Relaxed structures: In2SnTeO8

In In2SnTeO8, one Sn atom in 4 was replaced by Al, Sb or Bi. All runs used one cell of 48 atoms, in which the atoms and the lattice relaxed.

In2SnTeO8 (Cmmm), relaxed in r2SCAN+rVV10:
{"group": "Cmmm", "cell": {"a": 6.637, "b": 6.919, "c": 6.421}, "sites": [["In", "4k", 0, 0, 0.2501], ["O", "4g", 0.2028, 0, 0], ["O", "4h", 0.2121, 0, 0.5], ["O", "8n", 0, 0.3167, 0.2695], ["Sn", "2b", 0, 0.5, 0], ["Te", "2c", 0, 0.5, 0.5]]}

Al substituting for Sn in In2SnTeO8 (Cmmm), 1 in 4, spin-polarized, relaxed in r2SCAN:
{"group": "Fmmm", "cell": {"a": 12.741, "b": 13.279, "c": 13.88}, "sites": [["Al", "4b", 0, 0, 0.5], ["In", "16n", 0.1245, 0, 0.2521], ["In", "16o", 0.1238, 0.2468, 0.5], ["O", "8h", 0, 0.1389, 0.5], ["O", "8h", 0, 0.1501, 0], ["O", "16k", 0.25, 0.1061, 0.25], ["O", "16m", 0, 0.1019, 0.2467], ["O", "16n", 0.127, 0, 0.4113], ["O", "16n", 0.1366, 0, 0.0916], ["O", "16o", 0.2499, 0.1441, 0], ["O", "32p", 0.1346, 0.2489, 0.3418], ["Sn", "4a", 0, 0, 0], ["Sn", "8c", 0, 0.25, 0.25], ["Te", "8f", 0.25, 0.25, 0.25], ["Te", "8g", 0.2463, 0, 0.5]]}

Al substituting for Sn in In2SnTeO8 (Cmmm), 1 in 4, spin-polarized, relaxed in PBEsol:
{"group": "Fmmm", "cell": {"a": 12.781, "b": 13.287, "c": 13.909}, "sites": [["Al", "4b", 0, 0, 0.5], ["In", "16n", 0.1244, 0, 0.2525], ["In", "16o", 0.1233, 0.2459, 0.5], ["O", "8h", 0, 0.1392, 0.5], ["O", "8h", 0, 0.1506, 0], ["O", "16k", 0.25, 0.1053, 0.25], ["O", "16m", 0, 0.1014, 0.2464], ["O", "16n", 0.1269, 0, 0.4112], ["O", "16n", 0.1361, 0, 0.0919], ["O", "16o", 0.2493, 0.145, 0], ["O", "32p", 0.1342, 0.2489, 0.3419], ["Sn", "4a", 0, 0, 0], ["Sn", "8c", 0, 0.25, 0.25], ["Te", "8f", 0.25, 0.25, 0.25], ["Te", "8g", 0.2465, 0, 0.5]]}

Al substituting for Sn in In2SnTeO8 (Cmmm), 1 in 4, spin-polarized, relaxed in r2SCAN+rVV10:
{"group": "Fmmm", "cell": {"a": 12.728, "b": 13.246, "c": 13.813}, "sites": [["Al", "4b", 0, 0, 0.5], ["In", "16n", 0.1245, 0, 0.2521], ["In", "16o", 0.1238, 0.2468, 0.5], ["O", "8h", 0, 0.139, 0.5], ["O", "8h", 0, 0.15, 0], ["O", "16k", 0.25, 0.1061, 0.25], ["O", "16m", 0, 0.1019, 0.2463], ["O", "16n", 0.1268, 0, 0.411], ["O", "16n", 0.1366, 0, 0.0918], ["O", "16o", 0.2499, 0.1441, 0], ["O", "32p", 0.1345, 0.2489, 0.342], ["Sn", "4a", 0, 0, 0], ["Sn", "8c", 0, 0.25, 0.25], ["Te", "8f", 0.25, 0.25, 0.25], ["Te", "8g", 0.2462, 0, 0.5]]}

Sb substituting for Sn in In2SnTeO8 (Cmmm), 1 in 4, relaxed in r2SCAN:
{"group": "Fmmm", "cell": {"a": 12.883, "b": 13.344, "c": 13.933}, "sites": [["In", "16n", 0.1245, 0, 0.249], ["In", "16o", 0.1253, 0.2489, 0], ["O", "8h", 0, 0.1456, 0.5], ["O", "8h", 0, 0.1493, 0], ["O", "16k", 0.25, 0.1054, 0.25], ["O", "16m", 0, 0.1016, 0.2491], ["O", "16n", 0.1282, 0, 0.4096], ["O", "16n", 0.1347, 0, 0.0913], ["O", "16o", 0.2483, 0.1439, 0.5], ["O", "32p", 0.1344, 0.2497, 0.3418], ["Sb", "4b", 0, 0, 0.5], ["Sn", "4a", 0, 0, 0], ["Sn", "8c", 0, 0.25, 0.25], ["Te", "8f", 0.25, 0.25, 0.25], ["Te", "8g", 0.2499, 0, 0]]}

Sb substituting for Sn in In2SnTeO8 (Cmmm), 1 in 4, relaxed in PBEsol:
{"group": "Fmmm", "cell": {"a": 12.921, "b": 13.353, "c": 13.963}, "sites": [["In", "16n", 0.1244, 0, 0.2489], ["In", "16o", 0.1253, 0.2489, 0], ["O", "8h", 0, 0.1462, 0.5], ["O", "8h", 0, 0.1498, 0], ["O", "16k", 0.25, 0.1045, 0.25], ["O", "16m", 0, 0.1011, 0.2492], ["O", "16n", 0.1281, 0, 0.4094], ["O", "16n", 0.1342, 0, 0.0914], ["O", "16o", 0.2484, 0.1446, 0.5], ["O", "32p", 0.134, 0.2497, 0.342], ["Sb", "4b", 0, 0, 0.5], ["Sn", "4a", 0, 0, 0], ["Sn", "8c", 0, 0.25, 0.25], ["Te", "8f", 0.25, 0.25, 0.25], ["Te", "8g", 0.2499, 0, 0]]}

Sb substituting for Sn in In2SnTeO8 (Cmmm), 1 in 4, relaxed in r2SCAN+rVV10:
{"group": "Fmmm", "cell": {"a": 12.872, "b": 13.308, "c": 13.865}, "sites": [["In", "16n", 0.1244, 0, 0.249], ["In", "16o", 0.1253, 0.2488, 0], ["O", "8h", 0, 0.1457, 0.5], ["O", "8h", 0, 0.1493, 0], ["O", "16k", 0.25, 0.1053, 0.25], ["O", "16m", 0, 0.1016, 0.2492], ["O", "16n", 0.1282, 0, 0.4094], ["O", "16n", 0.1346, 0, 0.0915], ["O", "16o", 0.2483, 0.1439, 0.5], ["O", "32p", 0.1344, 0.2497, 0.342], ["Sb", "4b", 0, 0, 0.5], ["Sn", "4a", 0, 0, 0], ["Sn", "8c", 0, 0.25, 0.25], ["Te", "8f", 0.25, 0.25, 0.25], ["Te", "8g", 0.2499, 0, 0]]}

Bi substituting for Sn in In2SnTeO8 (Cmmm), 1 in 4, relaxed in r2SCAN:
{"group": "Fmmm", "cell": {"a": 12.975, "b": 13.369, "c": 13.917}, "sites": [["Bi", "4b", 0, 0, 0.5], ["In", "16n", 0.1254, 0, 0.249], ["In", "16o", 0.1264, 0.2463, 0], ["O", "8h", 0, 0.1474, 0], ["O", "8h", 0, 0.1565, 0.5], ["O", "16k", 0.25, 0.1063, 0.25], ["O", "16m", 0, 0.1011, 0.2526], ["O", "16n", 0.1327, 0, 0.0913], ["O", "16n", 0.1423, 0, 0.4065], ["O", "16o", 0.2495, 0.1438, 0.5], ["O", "32p", 0.1348, 0.2493, 0.1587], ["Sn", "4a", 0, 0, 0], ["Sn", "8c", 0, 0.25, 0.25], ["Te", "8f", 0.25, 0.25, 0.25], ["Te", "8g", 0.2466, 0, 0]]}

Bi substituting for Sn in In2SnTeO8 (Cmmm), 1 in 4, relaxed in PBEsol:
{"group": "Fmmm", "cell": {"a": 13.009, "b": 13.379, "c": 13.947}, "sites": [["Bi", "4b", 0, 0, 0.5], ["In", "16n", 0.1252, 0, 0.2489], ["In", "16o", 0.1263, 0.2462, 0], ["O", "8h", 0, 0.148, 0], ["O", "8h", 0, 0.1562, 0.5], ["O", "16k", 0.25, 0.1053, 0.25], ["O", "16m", 0, 0.1006, 0.2527], ["O", "16n", 0.1325, 0, 0.0915], ["O", "16n", 0.1407, 0, 0.4066], ["O", "16o", 0.2492, 0.1446, 0.5], ["O", "32p", 0.1343, 0.2493, 0.1585], ["Sn", "4a", 0, 0, 0], ["Sn", "8c", 0, 0.25, 0.25], ["Te", "8f", 0.25, 0.25, 0.25], ["Te", "8g", 0.2469, 0, 0]]}

Bi substituting for Sn in In2SnTeO8 (Cmmm), 1 in 4, relaxed in r2SCAN+rVV10:
{"group": "Fmmm", "cell": {"a": 12.965, "b": 13.332, "c": 13.847}, "sites": [["Bi", "4b", 0, 0, 0.5], ["In", "16n", 0.1254, 0, 0.249], ["In", "16o", 0.1264, 0.2463, 0], ["O", "8h", 0, 0.1474, 0], ["O", "8h", 0, 0.1565, 0.5], ["O", "16k", 0.25, 0.1062, 0.25], ["O", "16m", 0, 0.1011, 0.2528], ["O", "16n", 0.1327, 0, 0.0916], ["O", "16n", 0.1423, 0, 0.4063], ["O", "16o", 0.2494, 0.1439, 0.5], ["O", "32p", 0.1348, 0.2492, 0.1585], ["Sn", "4a", 0, 0, 0], ["Sn", "8c", 0, 0.25, 0.25], ["Te", "8f", 0.25, 0.25, 0.25], ["Te", "8g", 0.2466, 0, 0]]}
